ZrSn4S10 (C2/m)

The starting structure is that of SnS2 (P-3m1), with 1/5 of the Sn replaced by Zr in one ordered arrangement.

Method
Our DFT code relaxed the cell in r2SCAN+D3(BJ), with our DFT code's soft PAW datasets, plane waves to 500 eV, Gaussian smearing of 0.02 eV. That geometry also served for the hybrid HSE06+D3(BJ) (VASP). A copy was also relaxed with rVV10 (our DFT code).

Computing times, on virtual CPUs of a shared AMD EPYC server
Method | k-points | One run
r2SCAN+D3(BJ) (our DFT code) | 6×3×6 | 2.1 min on 1 CPU
r2SCAN+D3(BJ) (VASP) | 6×3×6 | not given
rVV10 (our DFT code) | 6×3×6 | 1.7 min on 1 CPU
r2SCAN+D3(BJ)-ATM (our DFT code) | 6×3×6 | 88 s on 1 CPU
HISS (our DFT code) | 4×2×4 | 98 s on 2 CPUs
HSE06+D3(BJ) (VASP) | 4×2×4 | not given
One run is the wall time to compute the 15-atom cell from scratch, at fixed geometry with those k-points, plus any analysis of its bands, orbitals and charges, which differs between methods. Semilocal runs correct the energies, forces and stresses of HISS (our DFT code) and HSE06+D3(BJ) (VASP) for a coarse k-mesh, and a single run's time leaves them out.

The formation energy's elemental references include the S8 molecule. The HSE06+D3(BJ) k-mesh is coarse, which can put its gap about 0.05 eV off.

Properties
Band gap (eV): r2SCAN+D3(BJ) gives 1.10, HSE06+D3(BJ) gives 1.67, rVV10 gives 0.52
Formation energy (eV/atom): r2SCAN+D3(BJ) gives −0.829, rVV10 gives −0.712
Volume per atom (Å³): r2SCAN+D3(BJ) gives 23.06, rVV10 gives 23.60
Bulk modulus (GPa): rVV10 gives 36

In r2SCAN+D3(BJ) the gap is indirect; the valence edge is mainly S p; the conduction edge is mainly Zr d, S p and Sn s. The machine-learned potential PET-OMAD-S+D3(BJ) disagrees on the volume per atom, giving 21.01 Å³.

Stability
At 0 K, rVV10 finds no imaginary vibration at the zone centre.

Structure
data_ZrSn4S10
_symmetry_space_group_name_H-M 'C2/m'
_symmetry_Int_Tables_number 12
_cell_length_a 22.357
_cell_length_b 3.659
_cell_length_c 8.763
_cell_angle_alpha 90
_cell_angle_beta 105.2
_cell_angle_gamma 90
loop_
_atom_site_label
_atom_site_fract_x
_atom_site_fract_y
_atom_site_fract_z
S1 0.7824 0 0.1806
S2 0.4173 0 0.4212
S3 0.617 0 0.0168
S4 0.0173 0 0.2174
S5 0.182 0 0.3772
Zr1 0 0 0.5
Sn1 0.1997 0 0.0975
Sn2 0.5993 0 0.2962